Trigonal Zr3Ti4N7 from first principles

The starting structure is that of TiN (Fm-3m), with 3/7 of the Ti replaced by Zr in one ordered arrangement.

Method
We optimised the atoms and lattice with plane-wave PBE in VASP, keeping the symmetry. For comparison we relaxed it with the machine-learned potential MACE-MPA-0.

Computing times, on virtual CPUs of a shared server
Method | k-points | One run
PBE (VASP) | 12×12×12 | 3 min on 16 CPUs
MACE-MPA-0 | n/a | under 1 s on 1 CPU
One run is the wall time to compute the 14-atom cell from scratch, at fixed geometry with those k-points, plus any analysis of its bands, orbitals and charges, which differs between methods.

The density of states is a broadened average over interpolated bands, and can be 20% or more from the value at the Fermi level itself. The k-mesh alone can make changes of about 3% in the density of states, so its trend here is hardly resolved.

Structure
The crystal is trigonal (R3m). Its primitive cell in POSCAR format:
Zr3Ti4N7
1.0
0 2.7011 -1.5595
0 0 -3.119
-17.7774 -0.9004 1.5595
N Ti Zr
7 4 3
Direct
0.6458 0.6458 0.9374
0.9277 0.9277 0.783
0.2095 0.2095 0.6286
0.4981 0.4981 0.4943
0.7866 0.7866 0.3599
0.0751 0.0751 0.2253
0.3572 0.3572 0.0716
0.0013 0.0013 0.004
0.854 0.854 0.5619
0.1423 0.1423 0.427
0.4309 0.4309 0.2927
0.2868 0.2868 0.8603
0.5686 0.5686 0.7058
0.7161 0.7161 0.1483

Properties
Formation energy (eV/atom): PBE gives −1.700, MACE-MPA-0 gives −1.718
Volume per atom (Å³): PBE gives 10.70, MACE-MPA-0 gives 10.71
Bulk modulus (GPa): MACE-MPA-0 gives 256
Density of states within 0.4 eV of E_F (states/eV per atom): PBE gives 0.40

It has no band gap in PBE, and the states at the Fermi level are mainly Ti d and Zr d.

Stability
At 0 K, MACE-MPA-0 finds no imaginary vibration in a supercell of 56 atoms.